Computed properties of Be6Hg2Mg3ZnTe12 (Cm)

This crystal was modelled from Be3HgZn2Te6 (P3m1; itself made from ZnTe by substitution) by replacing 75% of the Zn by Mg in an ordered pattern.

Method
We optimised the atoms and lattice with plane-wave HSE06, keeping the symmetry. We then ran r2SCAN+SOC on the result. For comparison we relaxed it with r2SCAN.

Computing times, on virtual CPUs of a shared AMD EPYC server
Method | k-points | One run
HSE06 | 5×5×5 | 2 min on 16 CPUs
r2SCAN | 5×5×5 | 2.4 min on 6 CPUs
r2SCAN+SOC | 5×5×5 | 92 s on 16 CPUs
HSEsol | 4×4×4 | 88 s on 16 CPUs
One run is the wall time to compute the 24-atom cell from scratch, at fixed geometry with those k-points, plus any analysis of its bands, orbitals and charges, which differs between methods. Semilocal runs correct the energies, forces and stresses of HSEsol for a coarse k-mesh, and a single run's time leaves them out.

Structure
The crystal is monoclinic (Cm). Its primitive cell in POSCAR format:
Be6Hg2Mg3ZnTe12
1.0
-2.1169 3.6665 0
-6.3427 -3.662 -0.0019
4.2346 0.0005 21.3719
Be Mg Zn Te Hg
6 3 1 12 2
Direct
0.5043 0.8367 0.0086
0.0049 0.3391 0.0099
0.0794 0.7462 0.1589
0.5793 0.2459 0.1587
0.2485 0.914 0.497
0.7482 0.4154 0.4965
0.8324 0.1678 0.6649
0.3338 0.6653 0.6676
0.4234 0.0915 0.8467
0.9235 0.5896 0.847
0.5617 0.8937 0.1233
0.0621 0.3963 0.1242
0.1361 0.8037 0.2723
0.636 0.3019 0.2721
0.7316 0.0644 0.4631
0.2312 0.5641 0.4623
0.3055 0.9704 0.6111
0.8052 0.4744 0.6105
0.897 0.2391 0.794
0.3988 0.7236 0.7976
0.4879 0.1551 0.9758
0.9859 0.6521 0.9717
0.6668 0.9999 0.3337
0.1664 0.5 0.3327

Properties
Property | HSE06 | r2SCAN | r2SCAN+SOC
Band gap (eV) | 1.64 | 1.27 | 0.99
Formation energy (eV/atom) | −0.516 | −0.490 | n/a
Volume per atom (Å³) | 27.61 | 27.82 | n/a
Harmonic-mean hole mass (m_e) | 0.43 | 0.46 | n/a

In HSE06 the gap is direct in this ordered cell. PBEsol in a DFT program disagrees on the formation energy, giving −0.355 eV/atom.